Relaxed structures: In2GaPAs2

In In2GaPAs2, every Ga atom was replaced by B or Al. Each began in the structure of In2GaPAs2, and the atoms and the lattice relaxed within its symmetry.

In2GaPAs2 (I-4m2), relaxed in PBEsol (VASP):
{"group": "I-4m2", "cell": {"a": 4.153, "c": 17.663}, "sites": [["As", "4e", 0, 0, 0.3267], ["Ga", "2d", 0, 0.5, 0.75], ["In", "4f", 0, 0.5, 0.0834], ["P", "2a", 0, 0, 0]]}

In2GaPAs2 (I-4m2), relaxed in LDA (Quantum ESPRESSO):
{"group": "I-4m2", "cell": {"a": 4.112, "c": 17.484}, "sites": [["As", "4e", 0, 0, 0.3267], ["Ga", "2d", 0, 0.5, 0.75], ["In", "4f", 0, 0.5, 0.0834], ["P", "2a", 0, 0, 0]]}

In2GaPAs2 (I-4m2), relaxed in r2SCAN+D3(BJ) (VASP):
{"group": "I-4m2", "cell": {"a": 4.141, "c": 17.664}, "sites": [["As", "4e", 0, 0, 0.3265], ["Ga", "2d", 0, 0.5, 0.75], ["In", "4f", 0, 0.5, 0.0836], ["P", "2a", 0, 0, 0]]}

In2BPAs2 (I-4m2), relaxed in PBEsol (VASP):
{"group": "I-4m2", "cell": {"a": 3.874, "c": 17.488}, "sites": [["As", "4e", 0, 0, 0.312], ["B", "2d", 0, 0.5, 0.75], ["In", "4f", 0, 0.5, 0.09], ["P", "2a", 0, 0, 0]]}

In2BPAs2 (I-4m2), relaxed in LDA (Quantum ESPRESSO):
{"group": "I-4m2", "cell": {"a": 3.84, "c": 17.326}, "sites": [["As", "4e", 0, 0, 0.3122], ["B", "2d", 0, 0.5, 0.75], ["In", "4f", 0, 0.5, 0.0899], ["P", "2a", 0, 0, 0]]}

In2BPAs2 (I-4m2), relaxed in PBE (CP2K):
{"group": "I-4m2", "cell": {"a": 3.938, "c": 17.75}, "sites": [["As", "4e", 0, 0, 0.3123], ["B", "2d", 0, 0.5, 0.75], ["In", "4f", 0, 0.5, 0.0898], ["P", "2a", 0, 0, 0]]}

In2AlPAs2 (I-4m2), relaxed in PBEsol (VASP):
{"group": "I-4m2", "cell": {"a": 4.158, "c": 17.621}, "sites": [["Al", "2d", 0, 0.5, 0.75], ["As", "4e", 0, 0, 0.3264], ["In", "4f", 0, 0.5, 0.0834], ["P", "2a", 0, 0, 0]]}

In2AlPAs2 (I-4m2), relaxed in LDA (Quantum ESPRESSO):
{"group": "I-4m2", "cell": {"a": 4.121, "c": 17.454}, "sites": [["Al", "2d", 0, 0.5, 0.75], ["As", "4e", 0, 0, 0.3265], ["In", "4f", 0, 0.5, 0.0834], ["P", "2a", 0, 0, 0]]}

In2AlPAs2 (I-4m2), relaxed in r2SCAN+D3(BJ) (VASP):
{"group": "I-4m2", "cell": {"a": 4.145, "c": 17.608}, "sites": [["Al", "2d", 0, 0.5, 0.75], ["As", "4e", 0, 0, 0.3259], ["In", "4f", 0, 0.5, 0.0838], ["P", "2a", 0, 0, 0]]}

In2AlPAs2 (I-4m2), held on the lattice of In2GaPAs2, relaxed in PBEsol (VASP):
{"group": "I-4m2", "cell": {"a": 4.153, "c": 17.663}, "sites": [["Al", "2d", 0, 0.5, 0.75], ["As", "4e", 0, 0, 0.3264], ["In", "4f", 0, 0.5, 0.0834], ["P", "2a", 0, 0, 0]]}

In2AlPAs2 (I-4m2), held on the lattice of In2GaPAs2, relaxed in LDA (Quantum ESPRESSO):
{"group": "I-4m2", "cell": {"a": 4.112, "c": 17.487}, "sites": [["Al", "2d", 0, 0.5, 0.75], ["As", "4e", 0, 0, 0.3265], ["In", "4f", 0, 0.5, 0.0834], ["P", "2a", 0, 0, 0]]}
